Computed properties of Y3NbO7 (Cmcm)

This crystal was derived from Y3TaO7 (Cmcm) by replacing Ta by Nb.

Method
The geometry is from PBE (VASP, 520 eV cutoff) under symmetry constraints. Single-point runs followed with the hybrid PBEsol0 (VASP) and SCAN (VASP). Values from the machine-learned potential MACE-MPA-0+D3(BJ) follow a separate relaxation.

Computing times, on virtual CPUs of a shared server
Method | k-points | One run
PBE (VASP) | 4×4×3 | 4.3 min on 4 CPUs
SCAN (VASP) | 4×4×3 | 6.5 min on 6 CPUs
PBEsol0 (VASP) | 2×2×2 | 10 min on 12 CPUs
MACE-MPA-0+D3(BJ) | n/a | 1.2 s on 1 CPU
One run is the wall time to compute the 22-atom cell from scratch, at fixed geometry with those k-points, plus any analysis of its bands, orbitals and charges, which differs between methods.

A machine-learned potential finds that this structure, once disturbed, distorts and gains at least 6 meV per atom.

Structure
{"space_group": "Cmcm (No. 63)", "abc_angstrom": [7.44, 10.53, 7.506], "angles": [90, 90, 90], "sites": [["O", "16h", 0.1969, 0.1246, 0.0326], ["O", "4c", 0, 0.0676, 0.75], ["O", "4c", 0, 0.371, 0.25], ["O", "4c", 0, 0.638, 0.25], ["Y", "4b", 0, 0.5, 0], ["Y", "8g", 0.2677, 0.2674, 0.25], ["Nb", "4a", 0, 0, 0]]}

Nb has 6 O at 1.98 to 2.01 Å.

Stability
At 0 K, MACE-MPA-0+D3(BJ) finds it unstable, with imaginary vibration at the zone centre (down to 74i cm⁻¹).

Properties
Property | Method and value
Band gap (eV) | PBE gives 2.84, PBEsol0 gives 5.02, SCAN gives 3.21
Formation energy (eV/atom) | PBE gives −3.380, MACE-MPA-0+D3(BJ) gives −3.515
Volume per atom (Å³) | PBE gives 13.36, MACE-MPA-0+D3(BJ) gives 13.37
Bulk modulus (GPa) | MACE-MPA-0+D3(BJ) gives 166
Harmonic-mean hole mass (m_e) | PBE gives 1.77

In PBE the gap is indirect; the valence edge is mainly O p; the conduction edge is mainly Nb d.